Relaxed structures: Ti3Ta2Nb3C4

Biaxial strain was applied to Ti3Ta2Nb3C4 in the (0001) plane. Positive strain is tensile. The atoms and the rest of the lattice relaxed, so that the only stress is the imposed one.

Ti3Ta2Nb3C4 (P3m1), relaxed in r2SCAN (VASP):
{"group": "P3m1", "cell": {"a": 3.094, "c": 19.75}, "sites": [["C", "1a", 0, 0, 0.2494], ["C", "1a", 0, 0, 0.4991], ["C", "1a", 0, 0, 0.7476], ["C", "1a", 0, 0, 0.9997], ["Nb", "1b", "1/3", "2/3", 0.0643], ["Nb", "1b", "1/3", "2/3", 0.3136], ["Nb", "1b", "1/3", "2/3", 0.8112], ["Ta", "1b", "1/3", "2/3", 0.5629], ["Ta", "1c", "2/3", "1/3", 0.9366], ["Ti", "1c", "2/3", "1/3", 0.1894], ["Ti", "1c", "2/3", "1/3", 0.4388], ["Ti", "1c", "2/3", "1/3", 0.6872]]}

Ti3Ta2Nb3C4 (P3m1), relaxed in AM05 (VASP):
{"group": "P3m1", "cell": {"a": 3.071, "c": 19.61}, "sites": [["C", "1a", 0, 0, 0.2492], ["C", "1a", 0, 0, 0.499], ["C", "1a", 0, 0, 0.7467], ["C", "1a", 0, 0, 0.9997], ["Nb", "1b", "1/3", "2/3", 0.0647], ["Nb", "1b", "1/3", "2/3", 0.3139], ["Nb", "1b", "1/3", "2/3", 0.8111], ["Ta", "1b", "1/3", "2/3", 0.5627], ["Ta", "1c", "2/3", "1/3", 0.9369], ["Ti", "1c", "2/3", "1/3", 0.1899], ["Ti", "1c", "2/3", "1/3", 0.4391], ["Ti", "1c", "2/3", "1/3", 0.6871]]}

Ti3Ta2Nb3C4 (P3m1), +1.2% biaxial strain in the (0001) plane, relaxed in r2SCAN (VASP):
{"group": "P3m1", "cell": {"a": 3.131, "c": 19.645}, "sites": [["C", "1a", 0, 0, 0.2496], ["C", "1a", 0, 0, 0.4994], ["C", "1a", 0, 0, 0.7478], ["C", "1a", 0, 0, 0.9996], ["Nb", "1b", "1/3", "2/3", 0.064], ["Nb", "1b", "1/3", "2/3", 0.3132], ["Nb", "1b", "1/3", "2/3", 0.8109], ["Ta", "1b", "1/3", "2/3", 0.5624], ["Ta", "1c", "2/3", "1/3", 0.9368], ["Ti", "1c", "2/3", "1/3", 0.1895], ["Ti", "1c", "2/3", "1/3", 0.4391], ["Ti", "1c", "2/3", "1/3", 0.6875]]}

Ti3Ta2Nb3C4 (P3m1), +1.2% biaxial strain in the (0001) plane, relaxed in PBEsol (ABINIT):
{"group": "P3m1", "cell": {"a": 3.108, "c": 19.493}, "sites": [["C", "1a", 0, 0, 0.0001], ["C", "1a", 0, 0, 0.2495], ["C", "1a", 0, 0, 0.499], ["C", "1a", 0, 0, 0.7475], ["Nb", "1b", "1/3", "2/3", 0.0641], ["Nb", "1b", "1/3", "2/3", 0.3131], ["Nb", "1b", "1/3", "2/3", 0.8107], ["Ta", "1b", "1/3", "2/3", 0.5624], ["Ta", "1c", "2/3", "1/3", 0.937], ["Ti", "1c", "2/3", "1/3", 0.1899], ["Ti", "1c", "2/3", "1/3", 0.4391], ["Ti", "1c", "2/3", "1/3", 0.6875]]}

Ti3Ta2Nb3C4 (P3m1), +2.4% biaxial strain in the (0001) plane, relaxed in r2SCAN (VASP):
{"group": "P3m1", "cell": {"a": 3.168, "c": 19.54}, "sites": [["C", "1a", 0, 0, 0.2499], ["C", "1a", 0, 0, 0.4998], ["C", "1a", 0, 0, 0.748], ["C", "1a", 0, 0, 0.9995], ["Nb", "1b", "1/3", "2/3", 0.0637], ["Nb", "1b", "1/3", "2/3", 0.3127], ["Nb", "1b", "1/3", "2/3", 0.8107], ["Ta", "1b", "1/3", "2/3", 0.5618], ["Ta", "1c", "2/3", "1/3", 0.937], ["Ti", "1c", "2/3", "1/3", 0.1896], ["Ti", "1c", "2/3", "1/3", 0.4394], ["Ti", "1c", "2/3", "1/3", 0.6879]]}

Ti3Ta2Nb3C4 (P3m1), +2.4% biaxial strain in the (0001) plane, relaxed in PBEsol (ABINIT):
{"group": "P3m1", "cell": {"a": 3.145, "c": 19.383}, "sites": [["C", "1a", 0, 0, 0.0001], ["C", "1a", 0, 0, 0.2497], ["C", "1a", 0, 0, 0.4991], ["C", "1a", 0, 0, 0.7477], ["Nb", "1b", "1/3", "2/3", 0.0638], ["Nb", "1b", "1/3", "2/3", 0.3127], ["Nb", "1b", "1/3", "2/3", 0.8105], ["Ta", "1b", "1/3", "2/3", 0.5618], ["Ta", "1c", "2/3", "1/3", 0.9372], ["Ti", "1c", "2/3", "1/3", 0.19], ["Ti", "1c", "2/3", "1/3", 0.4394], ["Ti", "1c", "2/3", "1/3", 0.6879]]}

Ti3Ta2Nb3C4 (P3m1), +3.6% biaxial strain in the (0001) plane, relaxed in r2SCAN (VASP):
{"group": "P3m1", "cell": {"a": 3.205, "c": 19.44}, "sites": [["C", "1a", 0, 0, 0.2501], ["C", "1a", 0, 0, 0.5001], ["C", "1a", 0, 0, 0.7482], ["C", "1a", 0, 0, 0.9994], ["Nb", "1b", "1/3", "2/3", 0.0634], ["Nb", "1b", "1/3", "2/3", 0.3121], ["Nb", "1b", "1/3", "2/3", 0.8104], ["Ta", "1b", "1/3", "2/3", 0.5612], ["Ta", "1c", "2/3", "1/3", 0.9372], ["Ti", "1c", "2/3", "1/3", 0.1898], ["Ti", "1c", "2/3", "1/3", 0.4398], ["Ti", "1c", "2/3", "1/3", 0.6883]]}

Ti3Ta2Nb3C4 (P3m1), +3.6% biaxial strain in the (0001) plane, relaxed in PBEsol (ABINIT):
{"group": "P3m1", "cell": {"a": 3.181, "c": 19.274}, "sites": [["C", "1a", 0, 0, 0.2499], ["C", "1a", 0, 0, 0.4995], ["C", "1a", 0, 0, 0.7479], ["C", "1a", 0, 0, 0.9999], ["Nb", "1b", "1/3", "2/3", 0.0635], ["Nb", "1b", "1/3", "2/3", 0.312], ["Nb", "1b", "1/3", "2/3", 0.8102], ["Ta", "1b", "1/3", "2/3", 0.5612], ["Ta", "1c", "2/3", "1/3", 0.9375], ["Ti", "1c", "2/3", "1/3", 0.1901], ["Ti", "1c", "2/3", "1/3", 0.4398], ["Ti", "1c", "2/3", "1/3", 0.6884]]}

Ti3Ta2Nb3C4 (P3m1), +3.6% biaxial strain in the (0001) plane, relaxed in AM05 (VASP):
{"group": "P3m1", "cell": {"a": 3.182, "c": 19.281}, "sites": [["C", "1a", 0, 0, 0.2496], ["C", "1a", 0, 0, 0.4996], ["C", "1a", 0, 0, 0.7474], ["C", "1a", 0, 0, 0.9995], ["Nb", "1b", "1/3", "2/3", 0.0637], ["Nb", "1b", "1/3", "2/3", 0.3124], ["Nb", "1b", "1/3", "2/3", 0.8104], ["Ta", "1b", "1/3", "2/3", 0.561], ["Ta", "1c", "2/3", "1/3", 0.9376], ["Ti", "1c", "2/3", "1/3", 0.1903], ["Ti", "1c", "2/3", "1/3", 0.44], ["Ti", "1c", "2/3", "1/3", 0.6884]]}

Ti3Ta2Nb3C4 (P3m1), +3.6% biaxial strain in the (0001) plane, other dimensions held, relaxed in r2SCAN (VASP):
{"group": "P3m1", "cell": {"a": 3.205, "c": 19.75}, "sites": [["C", "1a", 0, 0, 0.25], ["C", "1a", 0, 0, 0.5004], ["C", "1a", 0, 0, 0.7485], ["C", "1a", 0, 0, 0.999], ["Nb", "1b", "1/3", "2/3", 0.0625], ["Nb", "1b", "1/3", "2/3", 0.3115], ["Nb", "1b", "1/3", "2/3", 0.8104], ["Ta", "1b", "1/3", "2/3", 0.561], ["Ta", "1c", "2/3", "1/3", 0.9372], ["Ti", "1c", "2/3", "1/3", 0.1901], ["Ti", "1c", "2/3", "1/3", 0.4405], ["Ti", "1c", "2/3", "1/3", 0.6891]]}

Ti3Ta2Nb3C4 (P3m1), +3.6% biaxial strain in the (0001) plane, other dimensions held, relaxed in PBEsol (ABINIT):
{"group": "P3m1", "cell": {"a": 3.181, "c": 19.605}, "sites": [["C", "1a", 0, 0, 0.2497], ["C", "1a", 0, 0, 0.4997], ["C", "1a", 0, 0, 0.7483], ["C", "1a", 0, 0, 0.9995], ["Nb", "1b", "1/3", "2/3", 0.0624], ["Nb", "1b", "1/3", "2/3", 0.3114], ["Nb", "1b", "1/3", "2/3", 0.8102], ["Ta", "1b", "1/3", "2/3", 0.561], ["Ta", "1c", "2/3", "1/3", 0.9375], ["Ti", "1c", "2/3", "1/3", 0.1905], ["Ti", "1c", "2/3", "1/3", 0.4406], ["Ti", "1c", "2/3", "1/3", 0.6892]]}
